Relaxed structures: CuInTe2

Hydrostatic pressure was applied to CuInTe2. The atoms and the lattice relaxed at each pressure.

CuInTe2 (I-42d), at 1.5 GPa, relaxed in PBEsol (VASP):
{"group": "I-42d", "cell": {"a": 6.127, "c": 12.276}, "sites": [["Cu", "4a", 0, 0, 0], ["In", "4b", 0, 0, 0.5], ["Te", "8d", 0.2127, 0.25, 0.125]]}

CuInTe2 (I-42d), at 1.5 GPa, relaxed in LDA (GPAW):
{"group": "I-42d", "cell": {"a": 6.05, "c": 12.111}, "sites": [["Cu", "4a", 0, 0, 0], ["In", "4b", 0, 0, 0.5], ["Te", "8d", 0.2124, 0.25, 0.125]]}

CuInTe2 (I-42d), at 3 GPa, relaxed in PBEsol (VASP):
{"group": "I-42d", "cell": {"a": 6.08, "c": 12.174}, "sites": [["Cu", "4a", 0, 0, 0], ["In", "4b", 0, 0, 0.5], ["Te", "8d", 0.2124, 0.25, 0.125]]}

CuInTe2 (I-42d), at 3 GPa, relaxed in LDA (GPAW):
{"group": "I-42d", "cell": {"a": 6.007, "c": 12.017}, "sites": [["Cu", "4a", 0, 0, 0], ["In", "4b", 0, 0, 0.5], ["Te", "8d", 0.2122, 0.25, 0.125]]}

CuInTe2 (I-42d), at 6 GPa, relaxed in PBEsol (VASP):
{"group": "I-42d", "cell": {"a": 5.995, "c": 11.999}, "sites": [["Cu", "4a", 0, 0, 0], ["In", "4b", 0, 0, 0.5], ["Te", "8d", 0.2117, 0.25, 0.125]]}

CuInTe2 (I-42d), at 6 GPa, relaxed in LDA (GPAW):
{"group": "I-42d", "cell": {"a": 5.932, "c": 11.857}, "sites": [["Cu", "4a", 0, 0, 0], ["In", "4b", 0, 0, 0.5], ["Te", "8d", 0.2117, 0.25, 0.125]]}
